Relaxed structures: HfP2S6

Biaxial strain was applied to HfP2S6 in the (001) plane. Positive strain is tensile. The atoms and the rest of the lattice relaxed, so that the only stress is the imposed one.

HfP2S6 (Fdd2), -1% biaxial strain in the (001) plane, relaxed in r2SCAN (VASP):
{"group": "Fdd2", "cell": {"a": 7.892, "b": 11.314, "c": 21.75}, "sites": [["Hf", "8a", 0, 0, 0.4001], ["P", "16b", 0.1096, 0.0617, 0.5619], ["S", "16b", 0.011, 0.2229, 0.3842], ["S", "16b", 0.0134, 0.2262, 0.5712], ["S", "16b", 0.0219, 0.274, 0.7314]]}

HfP2S6 (Fdd2), -1% biaxial strain in the (001) plane, relaxed in PBEsol (VASP):
{"group": "Fdd2", "cell": {"a": 7.817, "b": 11.335, "c": 21.645}, "sites": [["Hf", "8a", 0, 0, 0.3998], ["P", "16b", 0.1099, 0.0627, 0.562], ["S", "16b", 0.0099, 0.2269, 0.5719], ["S", "16b", 0.0154, 0.2214, 0.3844], ["S", "16b", 0.0205, 0.2766, 0.7305]]}

HfP2S6 (Fdd2), -0.5% biaxial strain in the (001) plane, relaxed in r2SCAN (VASP):
{"group": "Fdd2", "cell": {"a": 7.932, "b": 11.371, "c": 21.709}, "sites": [["Hf", "8a", 0, 0, 0.3999], ["P", "16b", 0.1092, 0.0615, 0.5621], ["S", "16b", 0.0108, 0.222, 0.3843], ["S", "16b", 0.014, 0.2255, 0.5711], ["S", "16b", 0.0232, 0.2737, 0.7313]]}

HfP2S6 (Fdd2), -0.5% biaxial strain in the (001) plane, relaxed in PBEsol (VASP):
{"group": "Fdd2", "cell": {"a": 7.857, "b": 11.392, "c": 21.601}, "sites": [["Hf", "8a", 0, 0, 0.6004], ["P", "16b", 0.1095, 0.4375, 0.9378], ["S", "16b", 0.0105, 0.2739, 0.9282], ["S", "16b", 0.0154, 0.2795, 0.1155], ["S", "16b", 0.0219, 0.2239, 0.7695]]}

HfP2S6 (Fdd2), +0.5% biaxial strain in the (001) plane, relaxed in r2SCAN (VASP):
{"group": "Fdd2", "cell": {"a": 8.012, "b": 11.485, "c": 21.629}, "sites": [["Hf", "8a", 0, 0, 0.3994], ["P", "16b", 0.1084, 0.0612, 0.5624], ["S", "16b", 0.0106, 0.2203, 0.3845], ["S", "16b", 0.0149, 0.224, 0.5709], ["S", "16b", 0.026, 0.2731, 0.7313]]}

HfP2S6 (Fdd2), +0.5% biaxial strain in the (001) plane, relaxed in PBEsol (VASP):
{"group": "Fdd2", "cell": {"a": 7.936, "b": 11.507, "c": 21.509}, "sites": [["Hf", "8a", 0, 0, 0.399], ["P", "16b", 0.1088, 0.0621, 0.5625], ["S", "16b", 0.0117, 0.2245, 0.5716], ["S", "16b", 0.0152, 0.2187, 0.3848], ["S", "16b", 0.0245, 0.2751, 0.7304]]}

HfP2S6 (Fdd2), +1% biaxial strain in the (001) plane, relaxed in r2SCAN (VASP):
{"group": "Fdd2", "cell": {"a": 8.051, "b": 11.542, "c": 21.585}, "sites": [["Hf", "8a", 0, 0, 0.6009], ["P", "16b", 0.1081, 0.4389, 0.9375], ["S", "16b", 0.0105, 0.2806, 0.1154], ["S", "16b", 0.0155, 0.2767, 0.9292], ["S", "16b", 0.0272, 0.2274, 0.7688]]}

HfP2S6 (Fdd2), +1% biaxial strain in the (001) plane, relaxed in PBEsol (VASP):
{"group": "Fdd2", "cell": {"a": 7.975, "b": 11.564, "c": 21.463}, "sites": [["Hf", "8a", 0, 0, 0.6013], ["P", "16b", 0.1085, 0.438, 0.9374], ["S", "16b", 0.0122, 0.2763, 0.9285], ["S", "16b", 0.0151, 0.2822, 0.1151], ["S", "16b", 0.0259, 0.2254, 0.7696]]}

HfP2S6 (Fdd2), +1% biaxial strain in the (001) plane, other dimensions held, relaxed in r2SCAN (VASP):
{"group": "Fdd2", "cell": {"a": 8.051, "b": 11.542, "c": 21.669}, "sites": [["Hf", "8a", 0, 0, 0.6008], ["P", "16b", 0.1079, 0.4387, 0.9375], ["S", "16b", 0.0107, 0.2807, 0.1158], ["S", "16b", 0.0154, 0.2766, 0.9288], ["S", "16b", 0.0279, 0.2266, 0.7687]]}

HfP2S6 (Fdd2), +1% biaxial strain in the (001) plane, other dimensions held, relaxed in PBEsol (VASP):
{"group": "Fdd2", "cell": {"a": 7.975, "b": 11.564, "c": 21.554}, "sites": [["Hf", "8a", 0, 0, 0.6011], ["P", "16b", 0.1083, 0.4378, 0.9374], ["S", "16b", 0.012, 0.2761, 0.9281], ["S", "16b", 0.0153, 0.2823, 0.1156], ["S", "16b", 0.0266, 0.2246, 0.7695]]}
